LaB2 (P6/mmm)

LaB2 was derived from YGa2 (P6/mmm) by replacing Ga by B, then replacing Y by La.

How was it computed?
We optimised the atoms and lattice with plane-wave PBEsol in VASP, keeping the symmetry. For comparison we relaxed it with the machine-learned potential PET-OMat-S and r2SCAN (GPAW).

Computing times, on virtual CPUs of a shared server
Method | k-points | One run
PBEsol (VASP) | 13×13×9 | not given
r2SCAN (GPAW) | 13×13×9 | 97 s on 2 CPUs
PET-OMat-S | n/a | under 1 s on 1 CPU
One run is the wall time to compute the 3-atom cell from scratch, at fixed geometry with those k-points, plus any analysis of its bands, orbitals and charges, which differs between methods.

The density of states is a broadened average over interpolated bands, and can be 20% or more from the value at the Fermi level itself. PBEsol: This metal's shear constants change too much with the k-mesh or smearing to give. The Fermi velocity is from interpolated bands, which at times puts it 10 to 20% too low.

Where are the atoms?
The crystal is hexagonal, P6/mmm (No. 191), with a = 3.282 Å, c = 4.285 Å. Its sites are B 2d (1/3, 2/3, 1/2); La 1a (0, 0, 0).

What does the calculation predict?
Property | Method and value
Formation energy (eV/atom) | PBEsol gives −0.271, PET-OMat-S gives −0.219, r2SCAN gives −0.258
Volume per atom (Å³) | PBEsol gives 13.32, PET-OMat-S gives 13.72, r2SCAN gives 13.85
Bulk modulus (GPa) | PBEsol gives 132, PET-OMat-S gives 142
Density of states at E_F (states/eV per atom) | PBEsol gives 0.60, r2SCAN gives 0.56
Highest phonon at Γ (cm⁻¹) | PBEsol gives 611, PET-OMat-S gives 594, r2SCAN gives 604
Mean Fermi velocity (10⁵ m/s) | PBEsol gives 5.2, r2SCAN gives 5.3

It has no band gap in PBEsol, and the states at the Fermi level are mainly La d and B p.

What is known of its stability?
At 0 K, PBEsol finds no imaginary vibration at the zone centre.